Hf2MnFe (Fm-3m)

This crystal was modelled from Ta2MnRu (Fm-3m) by replacing Ta by Hf, then replacing Ru by Fe.

PBEsol: plane-wave DFT (our DFT code), gave the structure
HSE06: hybrid DFT (VASP), at the PBEsol geometry
PET-OMat-S: machine-learned potential, relaxed for itself
r2SCAN-L: meta-GGA DFT (VASP), relaxed for itself

Computing times, on virtual CPUs of a shared AMD EPYC server
Method | k-points | One run
PBEsol (our DFT code) | 10×10×10 | 37 s on 1 CPU
r2SCAN-L (VASP) | 10×10×10 | not given
HSE06 (VASP) | 8×8×8 | not given
PET-OMat-S | n/a | 1.4 s on 1 CPU
PBEsol+DMFT (w2dynamics) | 16×16×16 | not given
One run is the wall time to compute the 4-atom cell from scratch, at fixed geometry with those k-points, plus any analysis of its bands, orbitals and charges, which differs between methods. HSE06 (VASP) takes its exact exchange from every second k-point along each axis. DMFT's k-points and times are for primitive cells, which can have fewer atoms, and one run covers its bands and all the iterations of its loop.

The formation energy's elemental references include antiferromagnetic fcc Mn. HSE06 tends to make a metal's bands too wide and its moments too large, so a GGA is often nearer to measurement. r2SCAN-L is an orbital-free form of r2SCAN, which takes the density's Laplacian in place of the kinetic energy density. The density of states is a broadened average over interpolated bands, and can be 20% or more from the value at the Fermi level itself. The spins were started parallel, and another order may lie lower.

{"space_group": "Fm-3m (No. 225)", "abc_angstrom": [6.213, 6.213, 6.213], "angles": [90, 90, 90], "sites": [["Mn", "4a", 0, 0, 0], ["Fe", "4b", 0, 0, 0.5], ["Hf", "8c", 0.25, 0.25, 0.25]]}

Property | PBEsol | HSE06 | PET-OMat-S | r2SCAN-L
Formation energy (eV/atom) | −0.242 | n/a | −0.252 | −0.245
Spin moment per atom (μB) | 0.10 | 0.00 | n/a | 0.11
Volume per atom (Å³) | 14.99 | n/a | 15.52 | 15.52
Bulk modulus (GPa) | 181 | n/a | 164 | n/a
Density of states at E_F (states/eV per atom) | 0.89 | 0.33 | n/a | 0.87
Shear modulus (GPa) | 81 | n/a | 67 | n/a
Debye temperature from elasticity (K) | 337 | n/a | 309 | n/a
Highest phonon at Γ (cm⁻¹) | 221 | n/a | 217 | n/a

It has no band gap in PBEsol, and the states at the Fermi level are mainly Mn d and Fe d. It has none in HSE06 either. The hybrid HSE06 in our DFT code has no result, as its electronic state failed the program's own checks. RPA@PBEsol in the program VASP has no result, as its orbitals don't keep the cell's spin state. Dynamical mean-field theory (PBEsol+DMFT in w2dynamics; U = 6.6 eV and J = 0.82 eV on Fe d; U = 6 eV and J = 0.76 eV on Mn d) describes the paramagnet at 600 K. Such results depend on U and J. The paramagnet is a Fermi liquid. It has a mass enhancement of 1.4 and no large unscreened d moment.

At 0 K, PBEsol finds no imaginary vibration at the zone centre.